Relaxed structures: Ge5Si7

One point defect at a time was put into Ge5Si7: Si vacancy (site 5 of 7); Si vacancy (site 6 of 7); Ge vacancy (site 5 of 5). The perfect cell has 36 atoms. Its lattice was held, and the atoms relaxed.

Ge5Si7 (Cm), relaxed in PBEsol (GPAW):
{"group": "Cm", "cell": {"a": 12.977, "b": 3.923, "c": 11.06, "beta": 115.25}, "sites": [["Ge", "2a", 0.0012, 0, 0.7485], ["Ge", "2a", 0.1639, 0.5, 0.579], ["Ge", "2a", 0.1698, 0, 0.9639], ["Ge", "2a", 0.3318, 0, 0.4134], ["Ge", "2a", 0.3331, 0.5, 0.7952], ["Si", "2a", 0.0018, 0.5, 0.1277], ["Si", "2a", 0.1631, 0, 0.4528], ["Si", "2a", 0.1669, 0.5, 0.088], ["Si", "2a", 0.334, 0.5, 0.2885], ["Si", "2a", 0.3373, 0, 0.9228], ["Si", "2a", 0.4983, 0, 0.6226], ["Si", "2a", 0.4987, 0.5, 0.2477]]}

A neutral Si vacancy (site 5 of 7) in Ge5Si7 (Cm), 36-atom cell, spin-polarized, relaxed in PBEsol (GPAW):
35
Lattice="-6.4885 -5.8848 -0.0002 -6.4885 5.8848 -0.0002 4.7187 0 -10.0025" pbc="T T T"
Si -6.489 -1.928 -9.134
Si -0.001 -0.033 -9.134
Si -2.186 -3.923 -8.798
Si -2.338 0.01 -8.731
Si -2.338 3.913 -8.731
Si -2.899 -5.854 -7.569
Si -2.899 -1.993 -7.569
Si -2.99 1.962 -7.542
Si -5.361 1.962 -7.35
Si -5.257 -1.987 -7.136
Si 1.232 0.026 -7.135
Ge 0.609 -1.989 -5.941
Ge -5.88 0.028 -5.941
Ge 0.586 1.962 -5.854
Si -1.771 -1.968 -5.496
Si -8.26 0.006 -5.496
Si -1.808 1.962 -5.479
Ge -2.374 -3.923 -4.209
Ge -2.373 -0.011 -4.219
Ge -2.373 3.934 -4.219
Si -4.73 -0.004 -3.782
Si -4.73 3.928 -3.782
Si -4.746 -3.923 -3.741
Ge -5.287 1.962 -2.528
Ge -5.277 -1.969 -2.432
Ge -11.766 0.007 -2.433
Ge -7.714 -1.942 -2.04
Ge -1.225 -0.02 -2.04
Ge -7.702 1.962 -2.03
Si -8.201 -3.923 -0.767
Si -8.309 0.024 -0.735
Si -8.309 3.899 -0.735
Ge -4.1 1.962 -0.376
Ge -4.207 -2.183 -0.161
Ge -10.696 0.221 -0.161

A neutral Si vacancy (site 6 of 7) in Ge5Si7 (Cm), 36-atom cell, relaxed in PBEsol (GPAW):
35
Lattice="-6.4885 -5.8848 -0.0002 -6.4885 5.8848 -0.0002 4.7187 0 -10.0025" pbc="T T T"
Si 0.061 -3.869 -9.187
Si 0.061 -0.054 -9.187
Si -0.079 3.923 -9.132
Si -2.304 -3.894 -8.762
Si -2.304 -0.029 -8.762
Si -2.419 3.923 -8.773
Si 3.545 0.014 -7.561
Si -2.943 1.947 -7.562
Si -2.951 -1.962 -7.536
Si -5.298 -1.962 -7.128
Si 1.21 0.002 -7.139
Si -5.279 1.959 -7.139
Ge 0.589 -1.962 -5.867
Ge -5.913 0.003 -5.878
Ge 0.576 1.958 -5.878
Si -1.813 -1.962 -5.463
Si -8.283 -0.005 -5.474
Si -1.794 1.967 -5.474
Ge -2.39 -3.924 -4.162
Ge -2.39 0 -4.162
Ge -2.374 3.923 -4.201
Si -4.77 -3.937 -3.769
Si -4.77 0.014 -3.769
Si -4.748 3.923 -3.753
Ge -5.217 -1.962 -2.481
Ge 1.11 -0.026 -2.479
Ge -5.379 1.988 -2.479
Ge -7.651 -1.962 -2.044
Ge -1.332 -0.208 -1.904
Ge -7.821 2.17 -1.904
Si -8.231 -3.961 -0.789
Si -8.231 0.038 -0.789
Ge -3.74 -1.962 -0.463
Ge -10.607 -0.011 -0.364
Ge -4.119 1.972 -0.364

A neutral Ge vacancy (site 5 of 5) in Ge5Si7 (Cm), 36-atom cell, relaxed in PBEsol (GPAW):
35
Lattice="-6.4885 -5.8848 -0.0002 -6.4885 5.8848 -0.0002 4.7187 0 -10.0025" pbc="T T T"
Si -0.089 -3.931 -9.112
Si -0.069 0 -9.118
Si -0.089 3.931 -9.112
Si -2.413 -3.922 -8.705
Si -2.429 0 -8.714
Si -2.413 3.922 -8.705
Si -3.039 -1.965 -7.491
Si 3.488 0 -7.495
Si -3.039 1.965 -7.491
Si -5.375 -1.97 -7.068
Si 1.136 0 -7.091
Si -5.375 1.97 -7.068
Ge 0.473 -1.932 -5.817
Ge 0.473 1.932 -5.817
Ge -5.837 0 -5.716
Si -1.95 -1.894 -5.391
Si -8.268 0 -5.447
Si -1.95 1.894 -5.391
Ge -2.444 -3.934 -4.193
Ge -2.444 3.934 -4.193
Si -2.718 0 -4.126
Si -4.81 -3.876 -3.739
Si -4.81 3.876 -3.739
Ge -5.212 -1.717 -2.667
Ge -5.212 1.717 -2.667
Ge 1.086 0 -2.517
Ge -7.657 -1.934 -2.077
Ge -1.359 0 -2.087
Ge -7.657 1.934 -2.077
Si -8.272 -3.907 -0.773
Si -8.29 0 -0.787
Si -8.272 3.907 -0.773
Ge -4.173 -1.96 -0.401
Ge -10.68 0 -0.366
Ge -4.173 1.96 -0.401
